Cubic Mo6Sn2O from first principles

This crystal was built from Ti6Sn2O (Fm-3m) by replacing Ti by Mo.

We optimised the atoms and lattice with plane-wave r2SCAN in our DFT code, keeping the symmetry. For comparison we relaxed it with the hybrid HSE06 (our DFT code).

Computing times, on virtual CPUs of a shared AMD EPYC server
Method | k-points | One run
r2SCAN (our DFT code) | 6×6×6 | 24 s on 1 CPU
r2SCAN (VASP) | 6×6×6 | not given
r2SCAN+rVV10 (our DFT code) | 6×6×6 | 46 s on 1 CPU
HSE06 (our DFT code) | 6×6×6 | 59 s on 4 CPUs
PBEsol+DMFT (w2dynamics) | 10×10×10 | not given
One run is the wall time to compute the 9-atom cell from scratch, at fixed geometry with those k-points, plus any analysis of its bands, orbitals and charges, which differs between methods. DMFT's k-points and times are for primitive cells, which can have fewer atoms, and one run covers its bands and all the iterations of its loop.

HSE06 tends to make a metal's bands too wide and its moments too large, so a GGA is often nearer to measurement.

The crystal is cubic (Fm-3m). Its primitive cell in POSCAR format:
Mo6Sn2O
1.0
0 4.1242 4.1242
4.1242 0 4.1242
4.1242 4.1242 0
O Mo Sn
1 6 2
Direct
0 0 0
0.7314 0.2686 0.2686
0.2686 0.7314 0.7314
0.2686 0.7314 0.2686
0.7314 0.2686 0.7314
0.2686 0.2686 0.7314
0.7314 0.7314 0.2686
0.25 0.25 0.25
0.75 0.75 0.75

At 0 K, PBEsol in our DFT code finds no imaginary vibration in a supercell of 72 atoms.

Property | Method and value
Formation energy (eV/atom) | r2SCAN gives −0.051, HSE06 gives −0.015
Volume per atom (Å³) | r2SCAN gives 15.59, HSE06 gives 15.32

It has no band gap in r2SCAN, and the states at the Fermi level are mainly Mo d. It has none in HSE06 either. Dynamical mean-field theory (PBEsol+DMFT in w2dynamics; U = 3.7 eV and J = 0.53 eV on Mo d; a static U of 8 eV on O p) describes the paramagnet at 600 K. Such results depend on U and J, and some true Mott insulators stay metals. The paramagnet is a Fermi liquid. It has a mass enhancement of 1.2 and no large unscreened d moment.